Relaxed structures: K5AuCl4

Films of K5AuCl4 with (010) faces were cut to different thicknesses. Each has the bulk's composition, and bare surfaces. Indices refer to the conventional cell of the ordered crystal (C2/m). The in-plane lattice was held at the bulk's, and all atoms relaxed.

K5AuCl4 (C2/m), relaxed in r2SCAN+rVV10:
{"group": "C2/m", "cell": {"a": 14.838, "b": 4.432, "c": 10.964, "beta": 119.73}, "sites": [["Au", "2c", 0, 0, 0.5], ["Cl", "4i", 0.0975, 0.5, 0.8996], ["Cl", "4i", 0.2025, 0, 0.2959], ["K", "2a", 0, 0, 0], ["K", "4i", 0.1069, 0.5, 0.3941], ["K", "4i", 0.2026, 0, 0.8087]]}

The (010) surface of K5AuCl4 (C2/m), 4.4 Å film, relaxed in HSE06:
20
Lattice="13.6835 -0.0085 0 -3.0328 10.7883 0 0 0 15.2203" pbc="T T F"
Au 6.842 -0.004 5.913
K 3.607 1.159 6.538
K 7.043 9.621 6.538
Cl 0.674 2.253 6.681
Cl 8.392 4.411 6.687
K 5.325 5.39 6.7
Cl 2.258 6.369 6.687
Cl 9.977 8.527 6.681
K 11.385 3.326 6.891
K -0.734 7.454 6.891
K 7.624 2.056 8.329
K 3.027 8.724 8.329
K 0 0 8.52
Cl 10.617 0.971 8.534
Cl 4.652 3.137 8.539
Cl 5.999 7.643 8.539
Cl 0.034 9.809 8.534
K 1.718 4.231 8.683
K 8.933 6.549 8.683
Au -1.516 5.394 9.308

The (010) surface of K5AuCl4 (C2/m), 4.4 Å film, relaxed in PBEsol:
20
Lattice="13.4156 0 0 -2.9668 10.5882 0 0 0 15.2203" pbc="T T F"
Au 6.708 0 6.02
K 3.559 1.13 6.546
K 6.89 9.458 6.546
Cl 0.667 2.21 6.683
Cl 8.227 4.329 6.683
K 5.224 5.294 6.697
Cl 2.222 6.259 6.683
Cl 9.782 8.378 6.683
K 11.164 3.268 6.867
K -0.715 7.321 6.867
K 7.476 2.026 8.354
K 2.973 8.562 8.354
K 0 0 8.523
Cl 10.413 0.965 8.537
Cl 4.557 3.084 8.538
Cl 5.891 7.504 8.538
Cl 0.035 9.623 8.537
K 1.666 4.164 8.674
K 8.783 6.424 8.674
Au -1.483 5.294 9.2

The (010) surface of K5AuCl4 (C2/m), 4.4 Å film, relaxed in r2SCAN:
20
Lattice="13.5193 -0.0013 0 -2.9908 10.6615 0 0 0 15.2203" pbc="T T F"
Au 6.76 -0.001 6.05
K 3.596 1.139 6.532
K 6.932 9.521 6.532
Cl 0.676 2.221 6.657
Cl 8.282 4.351 6.676
K 5.264 5.33 6.681
Cl 2.246 6.309 6.676
Cl 9.852 8.44 6.657
K 11.245 3.282 6.811
K -0.717 7.378 6.811
K 7.538 2.047 8.409
K 2.99 8.613 8.409
K 0 0 8.539
Cl 10.502 0.978 8.545
Cl 0.027 9.682 8.545
Cl 4.588 3.11 8.563
Cl 5.94 7.551 8.563
K 1.668 4.191 8.689
K 8.861 6.469 8.689
Au -1.495 5.331 9.171

The (010) surface of K5AuCl4 (C2/m), 4.4 Å film, relaxed in r2SCAN+rVV10:
20
Lattice="13.3797 0.0027 0 -2.9568 10.5577 0 0 0 15.2203" pbc="T T F"
Au 6.69 0.001 6.083
K 3.566 1.126 6.529
K 6.856 9.434 6.529
Cl 0.67 2.196 6.648
Cl 9.753 8.364 6.648
Cl 8.194 4.307 6.664
K 5.211 5.28 6.666
Cl 2.229 6.253 6.664
K 11.126 3.248 6.781
K -0.703 7.312 6.781
K 7.465 2.035 8.44
K 2.958 8.526 8.44
K 0 0 8.554
Cl 10.397 0.976 8.556
Cl 4.541 3.084 8.573
Cl 5.882 7.476 8.573
Cl 0.026 9.585 8.556
K 1.645 4.154 8.691
K 8.778 6.406 8.691
Au -1.478 5.279 9.137

The (010) surface of K5AuCl4 (C2/m), 6.7 Å film, relaxed in HSE06:
30
Lattice="13.6835 -0.0085 0 -3.0328 10.7883 0 0 0 17.4407" pbc="T T F"
Au 6.842 -0.004 6.195
K 11.28 3.125 6.527
K -0.629 7.655 6.527
K 3.593 1.181 6.596
Cl 0.654 2.165 6.559
Cl 8.319 4.337 6.576
K 5.325 5.39 6.619
Cl 2.332 6.443 6.576
Cl 9.997 8.615 6.559
K 7.057 9.599 6.596
K 0 0 8.72
Cl 10.622 1.007 8.72
K 7.601 2.195 8.72
Cl 4.543 3.229 8.72
K 1.559 4.293 8.72
Au -1.516 5.394 8.72
K 9.092 6.487 8.72
Cl 6.108 7.551 8.72
K 3.049 8.585 8.72
Cl 0.029 9.772 8.72
K 3.593 1.181 10.844
K 5.325 5.39 10.821
K 7.057 9.599 10.844
Cl 0.654 2.165 10.882
K 11.28 3.125 10.913
Cl 8.319 4.337 10.865
Cl 2.332 6.443 10.865
K -0.629 7.655 10.913
Cl 9.997 8.615 10.882
Au 6.842 -0.004 11.246

The (010) surface of K5AuCl4 (C2/m), 6.7 Å film, relaxed in PBEsol:
30
Lattice="13.4156 0 0 -2.9668 10.5882 0 0 0 17.4407" pbc="T T F"
Au 6.708 0 6.31
K 3.549 1.15 6.625
Cl 0.647 2.134 6.59
K 11.071 3.09 6.563
Cl 8.164 4.257 6.599
K 5.224 5.294 6.642
Cl 2.285 6.331 6.599
K -0.622 7.498 6.563
Cl 9.802 8.454 6.59
K 6.9 9.438 6.625
K 0 0 8.72
Cl 10.417 1.003 8.72
K 7.456 2.151 8.72
Cl 4.462 3.173 8.72
K 1.527 4.219 8.72
Au -1.483 5.294 8.72
K 8.922 6.369 8.72
Cl 5.986 7.415 8.72
K 2.993 8.438 8.72
Cl 0.032 9.586 8.72
K 3.549 1.15 10.816
Cl 8.164 4.257 10.841
K 5.224 5.294 10.799
Cl 2.285 6.331 10.841
K 6.9 9.438 10.816
Cl 0.647 2.134 10.851
K 11.071 3.09 10.877
K -0.622 7.498 10.877
Cl 9.802 8.454 10.851
Au 6.708 0 11.13

The (010) surface of K5AuCl4 (C2/m), 6.7 Å film, relaxed in r2SCAN:
30
Lattice="13.5193 -0.0013 0 -2.9908 10.6615 0 0 0 17.4407" pbc="T T F"
Au 6.76 -0.001 6.293
K 11.158 3.111 6.533
K -0.63 7.549 6.533
K 3.583 1.155 6.594
Cl 0.654 2.145 6.568
Cl 8.228 4.289 6.58
K 5.264 5.33 6.612
Cl 2.301 6.372 6.58
Cl 9.875 8.515 6.568
K 6.946 9.506 6.594
K 0 0 8.72
Cl 10.498 1.01 8.72
K 7.514 2.164 8.72
Cl 4.498 3.193 8.72
K 1.537 4.244 8.72
Au -1.495 5.331 8.72
K 8.992 6.416 8.72
Cl 6.03 7.467 8.72
K 3.014 8.496 8.72
Cl 0.031 9.65 8.72
K 3.583 1.155 10.847
K 5.264 5.33 10.829
K 6.946 9.506 10.847
Cl 0.654 2.145 10.873
K 11.158 3.111 10.907
Cl 8.228 4.289 10.86
Cl 2.301 6.372 10.86
K -0.63 7.549 10.907
Cl 9.875 8.515 10.873
Au 6.76 -0.001 11.147

The (010) surface of K5AuCl4 (C2/m), 6.7 Å film, relaxed in r2SCAN+rVV10:
30
Lattice="13.3797 0.0027 0 -2.9568 10.5577 0 0 0 17.4407" pbc="T T F"
Au 6.69 0.001 6.318
K 11.044 3.086 6.534
K -0.621 7.475 6.534
K 3.554 1.142 6.594
Cl 0.645 2.127 6.573
Cl 8.145 4.251 6.584
K 5.211 5.28 6.61
Cl 2.278 6.31 6.584
Cl 9.777 8.434 6.573
K 6.869 9.418 6.594
K 0 0 8.72
Cl 10.389 1.005 8.72
K 7.44 2.146 8.72
Cl 4.459 3.162 8.72
K 1.524 4.201 8.72
Au -1.478 5.279 8.72
K 8.899 6.359 8.72
Cl 5.964 7.398 8.72
K 2.983 8.414 8.72
Cl 0.034 9.556 8.72
K 3.554 1.142 10.847
K 5.211 5.28 10.83
K 6.869 9.418 10.847
Cl 0.645 2.127 10.868
K 11.044 3.086 10.907
Cl 8.145 4.251 10.857
Cl 2.278 6.31 10.857
K -0.621 7.475 10.907
Cl 9.777 8.434 10.868
Au 6.69 0.001 11.123

The (010) surface of K5AuCl4 (C2/m), 8.9 Å film, relaxed in r2SCAN+rVV10:
40
Lattice="13.3797 0.0027 0 -2.9568 10.5577 0 0 0 19.661" pbc="T T F"
Au 6.69 0.001 6.328
Cl 8.184 4.312 6.537
Cl 2.239 6.248 6.537
K 3.57 1.117 6.645
Cl 0.664 2.112 6.61
K 11.091 3.122 6.569
K 5.211 5.28 6.588
K -0.668 7.438 6.569
Cl 9.759 8.448 6.61
K 6.853 9.444 6.645
K 7.479 2.224 8.603
K 2.944 8.336 8.603
K 0 0 8.708
Cl 10.405 1.043 8.708
Cl 4.481 3.18 8.687
K 1.543 4.186 8.682
K 8.88 6.375 8.682
Cl 5.942 7.38 8.687
Cl 0.018 9.518 8.708
Au -1.478 5.279 8.799
Au 6.69 0.001 10.862
K 3.668 1.095 10.979
Cl 0.731 2.1 10.974
Cl 8.187 4.24 10.953
K 5.211 5.28 10.953
Cl 2.236 6.32 10.953
Cl 9.692 8.461 10.974
K 6.754 9.466 10.979
K 11.112 3.059 11.058
K -0.689 7.501 11.058
K 1.642 4.164 13.015
K 8.781 6.397 13.015
K 0 0 13.073
Cl 10.408 0.971 13.124
K 7.501 2.161 13.092
Cl 4.548 3.168 13.051
Cl 5.875 7.392 13.051
K 2.922 8.4 13.092
Cl 0.015 9.59 13.124
Au -1.478 5.279 13.333
